Relaxed structures: Zn2SSe

One point defect at a time was put into Zn2SSe: Zn vacancy (next to 1 S and 3 Se); Zn vacancy (next to 3 S and 1 Se); S-on-Se antisite. The perfect cell has 28 atoms. Its lattice was held, and the atoms relaxed.

A neutral Zn vacancy (next to 1 S and 3 Se) in Zn2SSe (R3m), 28-atom cell, relaxed in PBE (VASP):
{"group": "R3", "cell": {"a": 10.458, "c": 19.386}, "sites": [["S", "3a", 0, 0, 0.9802], ["S", "9b", 0.0488, 0.8095, 0.6489], ["S", "9b", 0.1426, 0.4275, 0.9827], ["Se", "3a", 0, 0, 0.4815], ["Se", "9b", 0.0512, 0.8104, 0.1488], ["Se", "9b", 0.1567, 0.4474, 0.4823], ["Zn", "3a", 0, 0, 0.3519], ["Zn", "9b", 0.0449, 0.8158, 0.019], ["Zn", "9b", 0.0572, 0.8114, 0.5274], ["Zn", "9b", 0.1397, 0.4205, 0.861], ["Zn", "9b", 0.1432, 0.4283, 0.355]]}

A neutral S-on-Se antisite in Zn2SSe (R3m), 28-atom cell, relaxed in r2SCAN (VASP):
{"group": "R3", "cell": {"a": 10.335, "c": 19.162}, "sites": [["S", "3a", 0, 0, 0.3034], ["S", "3a", 0, 0, 0.8037], ["S", "9b", 0.0475, 0.2365, 0.9691], ["S", "9b", 0.1438, 0.714, 0.3041], ["Se", "9b", 0.0488, 0.2399, 0.4706], ["Se", "9b", 0.1421, 0.7159, 0.8042], ["Zn", "3a", 0, 0, 0.4251], ["Zn", "3a", 0, 0, 0.9272], ["Zn", "9b", 0.0474, 0.2382, 0.5988], ["Zn", "9b", 0.0486, 0.2376, 0.0913], ["Zn", "9b", 0.1424, 0.714, 0.9326], ["Zn", "9b", 0.1497, 0.713, 0.4262]]}

A neutral S-on-Se antisite in Zn2SSe (R3m), 28-atom cell, relaxed in PBE (VASP):
{"group": "R3", "cell": {"a": 10.458, "c": 19.386}, "sites": [["S", "3a", 0, 0, 0.196], ["S", "3a", 0, 0, 0.6967], ["S", "9b", 0.0471, 0.8105, 0.3624], ["S", "9b", 0.1442, 0.43, 0.6977], ["Se", "9b", 0.0495, 0.8093, 0.8624], ["Se", "9b", 0.1424, 0.4267, 0.1962], ["Zn", "3a", 0, 0, 0.0723], ["Zn", "3a", 0, 0, 0.5751], ["Zn", "9b", 0.0456, 0.8163, 0.2403], ["Zn", "9b", 0.047, 0.8087, 0.734], ["Zn", "9b", 0.1425, 0.4288, 0.068], ["Zn", "9b", 0.1446, 0.4287, 0.5757]]}
